Relaxed structures: GaAlNAs

Films of GaAlNAs with (110) faces were cut to different thicknesses. Each has the bulk's composition, and bare surfaces. Indices refer to the conventional cell of the ordered crystal (P2221). On the tetragonal axes of the simpler crystal in which Al and Ga aren't told apart, (110) is of the type {112}. The in-plane lattice was held at the bulk's, and all atoms relaxed.

GaAlNAs (P2221), relaxed in r2SCAN:
{"group": "P222_1", "cell": {"a": 5.03, "b": 5.041, "c": 5.064}, "sites": [["Al", "2d", 0.5, 0.3178, 0.75], ["As", "2a", 0.2608, 0, 0], ["Ga", "2c", 0, 0.2966, 0.25], ["N", "2b", 0.2628, 0.5, 0.5]]}

GaAlNAs (P2221), relaxed in PBEsol:
{"group": "P222_1", "cell": {"a": 5.0, "b": 5.07, "c": 5.046}, "sites": [["Al", "2d", 0.5, 0.3215, 0.75], ["As", "2a", 0.2628, 0, 0], ["Ga", "2c", 0, 0.2985, 0.25], ["N", "2b", 0.2605, 0.5, 0.5]]}

GaAlNAs (P2221), relaxed in r2SCAN+rVV10:
{"group": "P222_1", "cell": {"a": 5.016, "b": 5.03, "c": 5.052}, "sites": [["Al", "2d", 0.5, 0.3181, 0.75], ["As", "2a", 0.2607, 0, 0], ["Ga", "2c", 0, 0.2972, 0.25], ["N", "2b", 0.2623, 0.5, 0.5]]}

The (110) surface of GaAlNAs (P2221), 3.6 Å film, relaxed in r2SCAN:
8
Lattice="5.0642 0 0 0 7.1208 0 0 0 15.126" pbc="T T F"
As 2.742 2.66 6.107
Al 3.646 0.68 7.205
N 2.759 6.238 7.239
Ga 3.513 4.535 7.436
Ga 0.981 2.472 7.69
N 0.227 0.77 7.887
Al 1.114 6.327 7.921
As 0.21 4.347 9.019

The (110) surface of GaAlNAs (P2221), 3.6 Å film, relaxed in PBEsol:
8
Lattice="5.0461 0 0 0 7.1212 0 0 0 15.126" pbc="T T F"
As 2.738 2.666 6.084
Al 3.625 0.687 7.21
N 2.75 6.229 7.221
Ga 3.502 4.526 7.446
Ga 0.979 2.481 7.68
N 0.227 0.778 7.905
Al 1.102 6.32 7.916
As 0.215 4.341 9.042

The (110) surface of GaAlNAs (P2221), 3.6 Å film, relaxed in r2SCAN+rVV10:
8
Lattice="5.0517 0 0 0 7.1033 0 0 0 15.126" pbc="T T F"
As 2.734 2.656 6.1
Al 3.636 0.68 7.202
N 2.752 6.219 7.235
Ga 3.508 4.52 7.434
Ga 0.982 2.47 7.692
N 0.226 0.771 7.891
Al 1.11 6.31 7.924
As 0.208 4.334 9.026

The (110) surface of GaAlNAs (P2221), 7.1 Å film, relaxed in r2SCAN:
16
Lattice="5.0642 0 0 0 7.1208 0 0 0 18.6875" pbc="T T F"
As 2.484 2.431 6.16
Ga 3.251 4.621 6.882
N 2.703 6.4 7.122
Al 3.808 0.726 7.259
As 0.086 4.396 8.262
Ga 1.407 2.395 8.373
Al 1.326 6.454 8.372
N 0.128 0.835 8.538
N 2.66 2.555 10.15
Ga 3.939 0.995 10.315
Al 3.858 4.057 10.316
As 2.619 6.115 10.426
Al 1.276 2.664 11.429
N 0.171 4.111 11.566
Ga 0.719 5.889 11.805
As 5.016 0.959 12.528

The (110) surface of GaAlNAs (P2221), 7.1 Å film, relaxed in PBEsol:
16
Lattice="5.0461 0 0 0 7.1212 0 0 0 18.6875" pbc="T T F"
As 2.451 2.421 6.156
Ga 3.211 4.616 6.892
N 2.691 6.408 7.117
Al 3.802 0.736 7.265
As 0.096 4.397 8.241
Ga 1.426 2.396 8.396
Al 1.329 6.462 8.391
N 0.132 0.847 8.562
N 2.655 2.544 10.126
Ga 3.949 0.995 10.291
Al 3.852 4.049 10.296
As 2.619 6.114 10.446
Al 1.279 2.654 11.422
N 0.168 4.104 11.57
Ga 0.688 5.895 11.795
As 4.974 0.969 12.531

The (110) surface of GaAlNAs (P2221), 7.1 Å film, relaxed in r2SCAN+rVV10:
16
Lattice="5.0517 0 0 0 7.1033 0 0 0 18.6875" pbc="T T F"
As 2.469 2.425 6.162
Ga 3.239 4.609 6.883
N 2.696 6.387 7.125
Al 3.803 0.728 7.257
As 0.087 4.384 8.26
Ga 1.413 2.392 8.384
Al 1.323 6.439 8.376
N 0.127 0.837 8.545
N 2.652 2.545 10.142
Ga 3.938 0.99 10.303
Al 3.849 4.046 10.311
As 2.613 6.101 10.427
Al 1.277 2.653 11.431
N 0.17 4.098 11.563
Ga 0.713 5.876 11.804
As 4.995 0.957 12.525

The (110) surface of GaAlNAs (P2221), 10.7 Å film, relaxed in r2SCAN:
24
Lattice="5.0642 0 0 0 7.1208 0 0 0 22.2489" pbc="T T F"
As 2.41 2.439 6.167
Ga 3.231 4.565 6.953
N 2.671 6.355 7.041
Al 3.756 0.704 7.149
Al 1.255 6.435 8.259
N 0.084 0.828 8.415
Ga 1.41 2.394 8.449
As 0.06 4.351 8.391
Ga 3.835 0.974 10.097
N 2.628 2.628 10.239
As 2.586 6.06 10.213
Al 3.927 4.104 10.483
Al 1.395 2.79 11.765
As 0.054 0.834 12.036
N 0.096 4.266 12.01
Ga 1.302 5.919 12.152
Ga 3.942 4.5 13.8
N 2.616 6.066 13.834
As 2.592 2.543 13.858
Al 3.787 0.458 13.99
Al 1.224 6.189 15.1
N 0.139 0.539 15.208
Ga 0.699 2.329 15.296
As 4.942 4.454 16.082

The (110) surface of GaAlNAs (P2221), 10.7 Å film, relaxed in PBEsol:
24
Lattice="5.0461 0 0 0 7.1212 0 0 0 22.2489" pbc="T T F"
As 2.37 2.454 6.165
Ga 3.191 4.578 6.971
N 2.659 6.382 7.03
Al 3.743 0.74 7.155
Al 1.246 6.469 8.255
N 0.087 0.865 8.433
As 0.066 4.37 8.387
Ga 1.432 2.412 8.477
Ga 3.834 0.979 10.086
N 2.623 2.628 10.231
As 2.578 6.058 10.203
Al 3.924 4.099 10.486
Al 1.401 2.795 11.763
As 0.055 0.836 12.046
N 0.1 4.266 12.018
Ga 1.311 5.915 12.163
Ga 3.955 4.482 13.772
N 2.61 6.029 13.816
As 2.59 2.524 13.862
Al 3.769 0.425 13.994
Al 1.22 6.154 15.094
N 0.136 0.512 15.219
Ga 0.668 2.316 15.278
As 4.893 4.44 16.084

The (110) surface of GaAlNAs (P2221), 10.7 Å film, relaxed in r2SCAN+rVV10:
24
Lattice="5.0517 0 0 0 7.1033 0 0 0 22.2489" pbc="T T F"
As 2.393 2.434 6.173
Ga 3.219 4.552 6.959
N 2.663 6.341 7.047
Al 3.749 0.708 7.15
Al 1.25 6.421 8.265
N 0.083 0.831 8.425
As 0.06 4.338 8.395
Ga 1.416 2.39 8.465
Ga 3.831 0.972 10.092
N 2.622 2.62 10.238
As 2.579 6.047 10.216
Al 3.918 4.094 10.485
Al 1.392 2.783 11.764
As 0.054 0.83 12.033
N 0.096 4.256 12.011
Ga 1.305 5.905 12.157
Ga 3.941 4.487 13.784
N 2.609 6.045 13.824
As 2.586 2.538 13.854
Al 3.776 0.455 13.984
Al 1.224 6.169 15.098
N 0.138 0.535 15.202
Ga 0.693 2.325 15.289
As 4.919 4.443 16.075
